Relaxed structures: Al4CO4

In Al4CO4, every C atom was replaced by Si or Ge. Each began in the structure of Al4CO4, and the atoms and the lattice relaxed within its symmetry.

Al4CO4 (Cmc21), relaxed in HSE06 (VASP):
{"group": "Cmc2_1", "cell": {"a": 5.734, "b": 8.552, "c": 9.095}, "sites": [["Al", "4a", 0, 0.0625, 0.9993], ["Al", "4a", 0, 0.3984, 0.9192], ["Al", "8b", 0.2288, 0.3367, 0.2088], ["C", "4a", 0, 0.1954, 0.8245], ["O", "4a", 0, 0.1966, 0.1538], ["O", "4a", 0, 0.4424, 0.2984], ["O", "8b", 0.2446, 0.0647, 0.5332]]}

Al4SiO4 (Cmc21), relaxed in PBEsol (VASP):
{"group": "Cmc2_1", "cell": {"a": 6.223, "b": 9.027, "c": 10.0}, "sites": [["Al", "4a", 0, 0.061, 0.0187], ["Al", "4a", 0, 0.4482, 0.9322], ["Al", "8b", 0.2065, 0.3437, 0.192], ["O", "4a", 0, 0.213, 0.1369], ["O", "4a", 0, 0.4256, 0.2968], ["O", "8b", 0.2406, 0.4626, 0.044], ["Si", "4a", 0, 0.2126, 0.8226]]}

Al4SiO4 (Cmc21), relaxed in r2SCAN (VASP):
{"group": "Cmc2_1", "cell": {"a": 6.197, "b": 9.009, "c": 9.97}, "sites": [["Al", "4a", 0, 0.0617, 0.0188], ["Al", "4a", 0, 0.4486, 0.9321], ["Al", "8b", 0.2061, 0.3438, 0.192], ["O", "4a", 0, 0.2132, 0.1369], ["O", "4a", 0, 0.4257, 0.2968], ["O", "8b", 0.2405, 0.4627, 0.0443], ["Si", "4a", 0, 0.2129, 0.822]]}

Al4GeO4 (Cmc21), relaxed in PBEsol (VASP):
{"group": "Cmc2_1", "cell": {"a": 6.233, "b": 9.027, "c": 10.012}, "sites": [["Al", "4a", 0, 0.0609, 0.0193], ["Al", "4a", 0, 0.449, 0.9324], ["Al", "8b", 0.2061, 0.344, 0.1918], ["Ge", "4a", 0, 0.2128, 0.8225], ["O", "4a", 0, 0.2133, 0.1367], ["O", "4a", 0, 0.4256, 0.2966], ["O", "8b", 0.2402, 0.4629, 0.0441]]}

Al4GeO4 (Cmc21), relaxed in r2SCAN (VASP):
{"group": "Cmc2_1", "cell": {"a": 6.205, "b": 9.006, "c": 9.981}, "sites": [["Al", "4a", 0, 0.0615, 0.0194], ["Al", "4a", 0, 0.4493, 0.9322], ["Al", "8b", 0.2057, 0.3441, 0.1918], ["Ge", "4a", 0, 0.2131, 0.8219], ["O", "4a", 0, 0.2136, 0.1367], ["O", "4a", 0, 0.4258, 0.2966], ["O", "8b", 0.2402, 0.463, 0.0443]]}
